Relaxed structures: Sc2PtCdZn2

Shear strain was applied to Sc2PtCdZn2 between [100] and [010]. The strain is the decrease of the right angle between them, in hundredths of a radian. Indices refer to the conventional cell of the ordered crystal (Amm2). On the hexagonal axes of the simpler crystal in which Zn and Cd aren't told apart, [010] is of the type <11-20> and [100] is of the type <0001>. Only the atoms relaxed in the strained cells.

Sc2PtCdZn2 (Amm2), +1.2% shear strain between [100] and [010], relaxed in PBEsol (GPAW):
{"group": "C2", "cell": {"a": 5.335, "b": 8.936, "c": 8.708, "beta": 90.69}, "sites": [["Cd", "4c", 0.2474, 0.4124, 0.4983], ["Pt", "4c", 0.0014, 0.0116, 0.2398], ["Sc", "4c", 0.0002, 0.6667, 0.2927], ["Sc", "4c", 0.0018, 0.3265, 0.8133], ["Zn", "2a", 0, 0.8338, 0], ["Zn", "2b", 0, 0.1645, 0.5], ["Zn", "4c", 0.2396, 0.5837, 0.9995]]}

Sc2PtCdZn2 (Amm2), +2.4% shear strain between [100] and [010], relaxed in PBEsol (GPAW):
{"group": "C2", "cell": {"a": 5.335, "b": 8.936, "c": 8.708, "beta": 91.38}, "sites": [["Cd", "4c", 0.2473, 0.4124, 0.4966], ["Pt", "4c", 0.0032, 0.0116, 0.2398], ["Sc", "4c", 0.0004, 0.6668, 0.2927], ["Sc", "4c", 0.0035, 0.3265, 0.8134], ["Zn", "2a", 0, 0.8338, 0], ["Zn", "2b", 0, 0.1644, 0.5], ["Zn", "4c", 0.2395, 0.5837, 0.9991]]}

Sc2PtCdZn2 (Amm2), +3.6% shear strain between [100] and [010], relaxed in PBEsol (GPAW):
{"group": "C2", "cell": {"a": 5.336, "b": 8.936, "c": 8.709, "beta": 92.06}, "sites": [["Cd", "4c", 0.2472, 0.4123, 0.495], ["Pt", "4c", 0.0047, 0.0115, 0.2399], ["Sc", "4c", 0.0007, 0.6669, 0.2929], ["Sc", "4c", 0.0051, 0.3265, 0.8135], ["Zn", "2a", 0, 0.8338, 0], ["Zn", "2b", 0, 0.1644, 0.5], ["Zn", "4c", 0.2395, 0.5838, 0.9986]]}
